Monoclinic HfZr2S6 from first principles

The starting structure is that of ZrS2 (P-3m1), with 1/3 of the Zr replaced by Hf in one ordered arrangement.

The geometry is from PBE+D3(BJ) (GPAW, 550 eV cutoff) under symmetry constraints. Values from the machine-learned potential PET-OMat-S+D3(BJ) follow a separate relaxation.

Computing times, on virtual CPUs of a shared server
Method | k-points | One run
PBE+D3(BJ) (GPAW) | 7×7×3 | 8.2 min on 2 CPUs
r2SCAN+rVV10 (VASP) | 7×7×3 | not given
PET-OMat-S+D3(BJ) | n/a | under 1 s on 1 CPU
One run is the wall time to compute the 9-atom cell from scratch, at fixed geometry with those k-points, plus any analysis of its bands, orbitals and charges, which differs between methods.

The formation energy's elemental references include the S8 molecule.

Formation energy (eV/atom): PBE+D3(BJ) gives −1.694, PET-OMat-S+D3(BJ) gives −1.683
Bulk modulus (GPa): PBE+D3(BJ) gives 40, PET-OMat-S+D3(BJ) gives 42
Shear modulus (GPa): PBE+D3(BJ) gives 29, PET-OMat-S+D3(BJ) gives 28

At 0 K, PBE+D3(BJ) finds no imaginary vibration at the zone centre.

data_HfZr2S6
_symmetry_space_group_name_H-M 'C2/m'
_symmetry_Int_Tables_number 12
_cell_length_a 13.048
_cell_length_b 3.623
_cell_length_c 8.487
_cell_angle_alpha 90
_cell_angle_beta 103.63
_cell_angle_gamma 90
loop_
_atom_site_label
_atom_site_fract_x
_atom_site_fract_y
_atom_site_fract_z
S1 0.1372 0 0.0299
S2 0.5302 0 0.3055
S3 0.1954 0 0.6359
Zr1 0.3336 0 0.1669
Hf1 0 0 0.5

Hf has 6 S at 2.54 Å; Zr has 6 S at 2.55 to 2.56 Å.